Relaxed structures: MoN

Biaxial strain was applied to MoN in the (0001) plane. Positive strain is tensile. The atoms and the rest of the lattice relaxed, so that the only stress is the imposed one.

MoN (P-6m2), relaxed in vdW-DF-cx (VASP):
{"group": "P-6m2", "cell": {"a": 2.849, "c": 2.835}, "sites": [["Mo", "1a", 0, 0, 0], ["N", "1f", "2/3", "1/3", 0.5]]}

MoN (P-6m2), relaxed in rSCAN (VASP):
{"group": "P-6m2", "cell": {"a": 2.861, "c": 2.841}, "sites": [["Mo", "1a", 0, 0, 0], ["N", "1f", "2/3", "1/3", 0.5]]}

MoN (P-6m2), +0.8% biaxial strain in the (0001) plane, relaxed in r2SCAN (our DFT code):
{"group": "P-6m2", "cell": {"a": 2.885, "c": 2.827}, "sites": [["Mo", "1a", 0, 0, 0], ["N", "1f", "2/3", "1/3", 0.5]]}

MoN (P-6m2), +0.8% biaxial strain in the (0001) plane, relaxed in PBEsol (our DFT code):
{"group": "P-6m2", "cell": {"a": 2.867, "c": 2.81}, "sites": [["Mo", "1a", 0, 0, 0], ["N", "1f", "2/3", "1/3", 0.5]]}

MoN (P-6m2), +0.8% biaxial strain in the (0001) plane, relaxed in rSCAN (VASP):
{"group": "P-6m2", "cell": {"a": 2.884, "c": 2.826}, "sites": [["Mo", "1a", 0, 0, 0], ["N", "1f", "2/3", "1/3", 0.5]]}

MoN (P-6m2), +0.8% biaxial strain in the (0001) plane, relaxed in LDA (SIESTA):
{"group": "P-6m2", "cell": {"a": 2.858, "c": 2.797}, "sites": [["Mo", "1a", 0, 0, 0], ["N", "1f", "2/3", "1/3", 0.5]]}

MoN (P-6m2), +1.6% biaxial strain in the (0001) plane, relaxed in r2SCAN (our DFT code):
{"group": "P-6m2", "cell": {"a": 2.907, "c": 2.813}, "sites": [["Mo", "1a", 0, 0, 0], ["N", "1f", "2/3", "1/3", 0.5]]}

MoN (P-6m2), +1.6% biaxial strain in the (0001) plane, relaxed in PBEsol (our DFT code):
{"group": "P-6m2", "cell": {"a": 2.89, "c": 2.797}, "sites": [["Mo", "1a", 0, 0, 0], ["N", "1f", "2/3", "1/3", 0.5]]}

MoN (P-6m2), +1.6% biaxial strain in the (0001) plane, relaxed in rSCAN (VASP):
{"group": "P-6m2", "cell": {"a": 2.907, "c": 2.813}, "sites": [["Mo", "1a", 0, 0, 0], ["N", "1f", "2/3", "1/3", 0.5]]}

MoN (P-6m2), +1.6% biaxial strain in the (0001) plane, relaxed in LDA (SIESTA):
{"group": "P-6m2", "cell": {"a": 2.88, "c": 2.784}, "sites": [["Mo", "1a", 0, 0, 0], ["N", "1f", "2/3", "1/3", 0.5]]}

MoN (P-6m2), +2.4% biaxial strain in the (0001) plane, relaxed in r2SCAN (our DFT code):
{"group": "P-6m2", "cell": {"a": 2.93, "c": 2.802}, "sites": [["Mo", "1a", 0, 0, 0], ["N", "1f", "2/3", "1/3", 0.5]]}

MoN (P-6m2), +2.4% biaxial strain in the (0001) plane, relaxed in PBEsol (our DFT code):
{"group": "P-6m2", "cell": {"a": 2.913, "c": 2.785}, "sites": [["Mo", "1a", 0, 0, 0], ["N", "1f", "2/3", "1/3", 0.5]]}

MoN (P-6m2), +2.4% biaxial strain in the (0001) plane, relaxed in vdW-DF-cx (VASP):
{"group": "P-6m2", "cell": {"a": 2.918, "c": 2.795}, "sites": [["Mo", "1a", 0, 0, 0], ["N", "1f", "2/3", "1/3", 0.5]]}

MoN (P-6m2), +2.4% biaxial strain in the (0001) plane, relaxed in rSCAN (VASP):
{"group": "P-6m2", "cell": {"a": 2.93, "c": 2.802}, "sites": [["Mo", "1a", 0, 0, 0], ["N", "1f", "2/3", "1/3", 0.5]]}

MoN (P-6m2), +2.4% biaxial strain in the (0001) plane, relaxed in LDA (SIESTA):
{"group": "P-6m2", "cell": {"a": 2.903, "c": 2.773}, "sites": [["Mo", "1a", 0, 0, 0], ["N", "1f", "2/3", "1/3", 0.5]]}

MoN (P-6m2), +2.4% biaxial strain in the (0001) plane, other dimensions held, relaxed in r2SCAN (our DFT code):
{"group": "P-6m2", "cell": {"a": 2.93, "c": 2.841}, "sites": [["Mo", "1a", 0, 0, 0], ["N", "1f", "2/3", "1/3", 0.5]]}

MoN (P-6m2), +2.4% biaxial strain in the (0001) plane, other dimensions held, relaxed in PBEsol (our DFT code):
{"group": "P-6m2", "cell": {"a": 2.913, "c": 2.825}, "sites": [["Mo", "1a", 0, 0, 0], ["N", "1f", "2/3", "1/3", 0.5]]}

MoN (P-6m2), +2.4% biaxial strain in the (0001) plane, other dimensions held, relaxed in rSCAN (VASP):
{"group": "P-6m2", "cell": {"a": 2.93, "c": 2.841}, "sites": [["Mo", "1a", 0, 0, 0], ["N", "1f", "2/3", "1/3", 0.5]]}

MoN (P-6m2), +2.4% biaxial strain in the (0001) plane, other dimensions held, relaxed in LDA (SIESTA):
{"group": "P-6m2", "cell": {"a": 2.903, "c": 2.812}, "sites": [["Mo", "1a", 0, 0, 0], ["N", "1f", "2/3", "1/3", 0.5]]}
